Computed properties of MnAg2 (C2/m)

This crystal was built from MnPd2 (C2/m) by replacing Pd by Ag.

How was it computed?
We optimised the atoms and lattice with plane-wave r2SCAN in VASP, keeping the symmetry. For comparison we relaxed it with PBEsol (VASP), the machine-learned potential SevenNet-0 and optPBE-vdW (VASP).

Computing times, on virtual CPUs of a shared Intel Xeon server
Method | k-points | One run
r2SCAN (VASP) | 10×10×7 | not given
r2SCAN (GPAW) | 10×10×7 | 23 min on 8 CPUs
PBEsol (VASP) | 10×10×7 | not given
optPBE-vdW (VASP) | 10×10×7 | not given
SevenNet-0 | n/a | under 1 s on 1 CPU
PBEsol+DMFT (w2dynamics) | 10×10×6 | not given
One run is the wall time to compute the 6-atom cell from scratch, at fixed geometry with those k-points, plus any analysis of its bands, orbitals and charges, which differs between methods. DMFT's k-points and times are for primitive cells, which can have fewer atoms, and one run covers its bands and all the iterations of its loop.

r2SCAN tends to overstate a metal's moments. The formation energy's elemental references include antiferromagnetic fcc Mn. optPBE-vdW is a nonlocal van der Waals functional whose exchange was fitted to molecular dimers. The density of states is a broadened average over interpolated bands, and can be 20% or more from the value at the Fermi level itself. Bulk MnAg2 was computed with one antiparallel order, which can lower its symmetry. At its relaxed geometry under PBEsol, the parallel order ends about 140 meV per magnetic atom higher, and no other order was tried.

Where are the atoms?
The crystal is monoclinic (C2/m). Its primitive cell in extended XYZ format, in Å:
6
Lattice="4.5593 -2.0068 -0.1464 4.5593 2.0068 -0.1464 -1.5848 0 5.5728" pbc="T T T"
Mn 2.771 0 0.828
Mn 4.763 0 4.452
Ag 9.119 0 -0.293
Ag 8.326 0 2.494
Ag 1.965 0 3.642
Ag 5.568 0 1.638

What does the calculation predict?
Property | Method and value
Formation energy (eV/atom) | r2SCAN gives 0.044, PBEsol gives 0.245, SevenNet-0 gives 0.156, optPBE-vdW gives 0.220
Volume per atom (Å³) | r2SCAN gives 16.84, PBEsol gives 15.82, SevenNet-0 gives 16.98, optPBE-vdW gives 17.02
Bulk modulus (GPa) | SevenNet-0 gives 94
Density of states at E_F (states/eV per atom) | r2SCAN gives 0.41, PBEsol gives 0.56, optPBE-vdW gives 0.62

It has no band gap in r2SCAN, and the states at the Fermi level are mainly Mn d and Ag d. Dynamical mean-field theory (PBEsol+DMFT in w2dynamics; U = 6 eV and J = 0.76 eV on Mn d) describes the paramagnet at 600 K. Such results depend on U and J. The paramagnet is a metal whose carriers scatter strongly off the large moments of Mn, so no mass enhancement is given. It has unscreened d moments of up to 3.9 μB.

What is known of its stability?
At 0 K, SevenNet-0 finds no imaginary vibration in a supercell of 48 atoms. In r2SCAN it is unstable against its elements.